Computed properties of Cu4TeSeS6 (P1)

This crystal was derived from Ag2TeS3 (Cc) by replacing 50% of the Te by Se in an ordered pattern, then replacing Ag by Cu.

Method
The geometry is from r2SCAN (VASP, 500 eV cutoff). Single-point runs followed with the hybrid HSE06 (VASP). Values from PBEsol (VASP) follow a separate relaxation.

Computing times, on virtual CPUs of a shared AMD EPYC server
Method | k-points | One run
r2SCAN (VASP) | 5×5×4 | 5.1 min on 16 CPUs
PBEsol (VASP) | 5×5×4 | 6 min on 2 CPUs
HSE06 (VASP) | 3×3×2 | 4.2 min on 16 CPUs
One run is the wall time to compute the 12-atom cell from scratch, at fixed geometry with those k-points, plus any analysis of its bands, orbitals and charges, which differs between methods.

Spin-orbit coupling is left out of the properties listed below, though the crystal holds Te. The formation energy's elemental references include the S8 molecule. Optical values are for the mean permittivity over polarisations, from direct transitions, broadened by 0.1 eV or more, and lack excitons, local fields and phonons. They have a k-mesh of their own (8×8×6), which can leave them a few per cent off. For HSE06 they come from the transitions of r2SCAN, all moved by the difference between the direct gaps, which can jump by a few tenths of an eV where that gap changes its k-point or its bands. The onset of absorption is not the band gap. In tests on known crystals, it was typically 23% too low in PBEsol and 8% too low in r2SCAN, but 9% too high with the hybrid HSE06.

Structure
data_Cu4TeSeS6
_symmetry_space_group_name_H-M 'P1'
_symmetry_Int_Tables_number 1
_cell_length_a 6.272
_cell_length_b 6.275
_cell_length_c 7.195
_cell_angle_alpha 99.39
_cell_angle_beta 98.99
_cell_angle_gamma 119.2
loop_
_atom_site_label
_atom_site_fract_x
_atom_site_fract_y
_atom_site_fract_z
S1 0.3409 0.9422 0.9474
S2 0.4592 0.8392 0.4394
S3 0.0748 0.1381 0.3091
S4 0.624 0.5714 0.8212
S5 0.7598 0.4675 0.3352
S6 0.975 0.2692 0.8346
Cu1 0.9839 0.9598 0.9734
Cu2 0.4629 0.4865 0.487
Cu3 0.8281 0.2131 0.5005
Cu4 0.7061 0.3195 0.9933
Se1 0.371 0.6182 0.0001
Te1 0.1256 0.8865 0.5128

Properties
Property | r2SCAN | HSE06 | PBEsol
Band gap (eV) | 0.79 | 1.52 | 0.52
Formation energy (eV/atom) | −0.125 | n/a | −0.097
Volume per atom (Å³) | 19.54 | n/a | 18.83
Onset of strong absorption (10 per μm), in eV | 1.36 | 2.01 | 1.08

In r2SCAN the gap is indirect; the valence edge is mainly Cu d and S p.

Stability
At 0 K, the machine-learned potential PET-OMat-S finds no imaginary vibration in a supercell of 48 atoms.